MgZn2SSeTe (P1)

MgZn2SSeTe was modelled from Cd3SSeTe (Cm; itself made from CdS by substitution) by replacing Cd by Zn, then replacing 33.3% of the Zn by Mg in an ordered pattern.

How was it computed?
r2SCAN: meta-GGA DFT (our DFT code), gave the structure
HSE06: hybrid DFT (VASP), at the r2SCAN geometry
PBEsol: plane-wave DFT (our DFT code), relaxed for itself

Computing times, on virtual CPUs of a shared AMD EPYC server
Method | k-points | One run
r2SCAN (our DFT code) | 4×4×4 | 2.4 min on 1 CPU
PBEsol (our DFT code) | 4×4×4 | 95 s on 1 CPU
rMS-RPBEl (VASP) | 4×4×4 | not given
r2SCANh (VASP) | 3×2×2 | not given
HSE06 (VASP) | 3×2×2 | not given
One run is the wall time to compute the 12-atom cell from scratch, at fixed geometry with those k-points, plus any analysis of its bands, orbitals and charges, which differs between methods.

Spin-orbit coupling is left out of the properties listed below, though the crystal holds Te. The formation energy's elemental references include the S8 molecule.

Where are the atoms?
Triclinic, P1 (No. 1), with a = 7.086 Å, b = 7.099 Å, c = 7.156 Å, α = 60.4°, β = 80.7°, γ = 70.9°
S (0.371, 0.534, 0.676), (0.870, 0.045, 0.645)
Se (0.371, 0.222, 0.335), (0.885, 0.691, 0.352)
Mg (0.978, 0.983, 0.984), (0.503, 0.821, 0.371)
Zn (0.486, 0.494, 0.988), (0.003, 0.320, 0.360), (0.014, 0.681, 0.656), (0.510, 0.192, 0.645)
Te (0.384, 0.882, 0.988), (0.876, 0.382, 0.000)

What is known of its stability?
At 0 K, r2SCAN finds no imaginary vibration at the zone centre. Its r2SCAN energy of mixing from Zn3SSeTe and Mg3SSeTe in the Cm structure is +20 meV/atom.

What does the calculation predict?
Property | r2SCAN | HSE06 | PBEsol
Band gap (eV) | 1.84 | 2.26 | 1.24
Formation energy (eV/atom) | −0.952 | n/a | −0.762
Volume per atom (Å³) | 24.63 | n/a | 24.21
Mean static permittivity | 8.9 | n/a | n/a
Bulk modulus (GPa) | n/a | n/a | 56

In r2SCAN the gap is nearly direct in this ordered cell; the valence edge is mainly Te p.